Orthorhombic Hg4Te3S from first principles

Hg4Te3S was derived from In4Te3S (Cmmm; itself made from InTe by substitution) by replacing In by Pb, then replacing Pb by Hg.

We optimised the atoms and lattice with plane-wave PBE in VASP, keeping the symmetry. For comparison we relaxed it with the machine-learned potential PET-MAD-S 1.6.

Computing times, on virtual CPUs of a shared server
Method | k-points | One run
PBE (VASP) | 5×5×3 | 3 min on 4 CPUs
r2SCAN+rVV10 (VASP) | 5×5×3 | 5.4 min on 8 CPUs
PET-MAD-S 1.6 | n/a | under 1 s on 1 CPU
One run is the wall time to compute the 16-atom cell from scratch, at fixed geometry with those k-points, plus any analysis of its bands, orbitals and charges, which differs between methods.

The cell's proportions changed by 52% as it relaxed. A machine-learned potential finds that this structure, once disturbed, distorts and gains at least 166 meV per atom. The density of states is a broadened average over interpolated bands, and can be 20% or more from the value at the Fermi level itself. The formation energy's elemental references include the S8 molecule.

The crystal is orthorhombic, Cmmm (No. 65), with a = 7.599 Å, b = 9.314 Å, c = 13.105 Å. Its sites are S 4j (0, 0.300, 1/2); Hg 8m (1/4, 1/4, 0.2707), 4h (0.270, 0, 1/2), 4g (0.266, 0, 0); Te 4k (0, 0, 0.3313), 4l (0, 1/2, 0.1892), 4i (0, 0.213, 0).

Formation energy (eV/atom): PBE gives 0.151, PET-MAD-S 1.6 gives 0.115
Volume per atom (Å³): PBE gives 28.99, PET-MAD-S 1.6 gives 27.63
Density of states within 0.4 eV of E_F (states/eV per atom): PBE gives 0.51

It has no band gap in PBE, and the states at the Fermi level are mainly Te p and S p.

At 0 K, PET-MAD-S 1.6 finds it unstable, with imaginary vibration at the zone centre (down to 39i cm⁻¹). In PBE it is unstable against its elements.